Crystal record: Mg2VMn2O8 (Pmn21)

The starting structure is that of Mg2Mn3O8 (Pmn21), with the Mn on one of its sites replaced by V.

VASP relaxed the atoms and the lattice in PBE+U, with PBE PAW potentials (O, Mg, V_pv, Mn_pv), a 520 eV cutoff, Gaussian smearing of 0.05 eV, U = 3.25 eV on V d, U = 3.9 eV on Mn d and 4×5×3 k-points along the computed cell's own vectors. r2SCAN was run once at that geometry, with no U, from the same starting spins. The spins are collinear and spin–orbit coupling is left out, so no moment has an orbital part. An atom's moment is the part within a sphere round it, so the atoms' moments needn't add up to the cell's. In a test, such moments on V to Ni lay typically 0.2 to 0.4 μB from measured ordered moments. In a test, a search of spin orders like the one below ended with antiparallel spins for three in four known antiferromagnets, and with parallel ones for seven in eight ferromagnets.

Computing times, on virtual CPUs of a shared Intel Xeon server
Method | k-points | Work | Runs | Total CPU time
PBE+U (VASP) | 4×5×3 | 1 cell of 26 atoms, relaxed | 5 | 5.4 h
r2SCAN (VASP) | 4×5×3 | 1 cell of 26 atoms, fixed geometry | 1 | 79 min
A total includes any relaxation, mostly from another method's geometry, and further runs for band edges, spin states, other properties or references, whose cells and meshes can differ.

The PBE+U formation energy is against the pure elements, each relaxed by the same method but with no U on V or Mn. It includes the fitted corrections of Wang et al. (2021) that the Materials Project uses: −0.687 eV for each O, −1.700 eV for each V and −1.668 eV for each Mn. In a test on known compounds, such values lay typically 0.05 eV per atom from measured enthalpies, and over 0.18 in one case of ten. It doesn't show whether the crystal is stable against other compounds.

The crystal is orthorhombic (Pmn21). Its 26-atom cell in extended XYZ format, in Å:
26
Lattice="5.8683 0 0 0 5.0386 0 0 0 9.4378" pbc="T T T"
O 2.934 0.888 8.438
O 2.934 4.237 3.681
O 2.934 2.639 5.754
O 2.934 2.264 1.083
O 4.234 4.973 5.856
O 4.369 1.742 3.786
O 4.433 3.297 8.505
O 4.569 0.066 1.137
O 0 0.802 8.4
O 0 2.4 1.035
O 0 4.15 3.719
O 0 2.774 5.802
O 1.3 0.066 1.137
O 1.435 3.297 8.505
O 1.499 1.742 3.786
O 1.635 4.973 5.856
Mg 2.934 4.137 7.34
Mg 2.934 4.157 1.678
Mg 0 0.882 6.397
Mg 0 0.901 2.622
V 2.934 0.959 4.679
V 0 4.079 9.398
Mn 4.348 1.616 0.013
Mn 4.455 3.422 4.732
Mn 1.413 3.422 4.732
Mn 1.521 1.616 0.013

Spin moments in μB, in the same order of atoms:
PBE+U: −0.04 −0.05 −0.06 −0.08 −0.04 −0.05 −0.05 −0.04 −0.05 −0.06 −0.04 −0.08 −0.04 −0.05 −0.05 −0.04 0.00 0.01 0.01 0.00 1.01 1.01 3.14 3.14 3.14 3.14
r2SCAN: 0.04 −0.01 −0.02 0.00 0.00 −0.02 −0.02 0.00 −0.01 −0.02 0.04 0.00 0.00 −0.02 −0.02 0.00 0.01 0.01 0.01 0.01 0.95 0.95 2.94 2.94 2.94 2.94

Property | Method and value
Net spin moment of the 26-atom cell | PBE+U gives 14.00 μB, r2SCAN gives 14.00 μB
Formation energy | PBE+U gives −2.400 eV/atom
Volume | PBE+U gives 10.73 Å³ per atom

In PBE+U the state given has parallel spins, and a gap at the computed k-points. Its spins started with sizes of 3 μB on V and 5 μB on Mn. The crystal was first relaxed from a start with parallel spins, and two other patterns of signs were then tried at that geometry. The first state is the one given. The nearest other had antiparallel spins that cancel, and lay 2 meV per atom of Mn or V above it. So small a difference leaves the true order open. The relaxation kept the symmetry of the atoms and their starting spins. Any distortions of under 0.02 Å were then averaged out.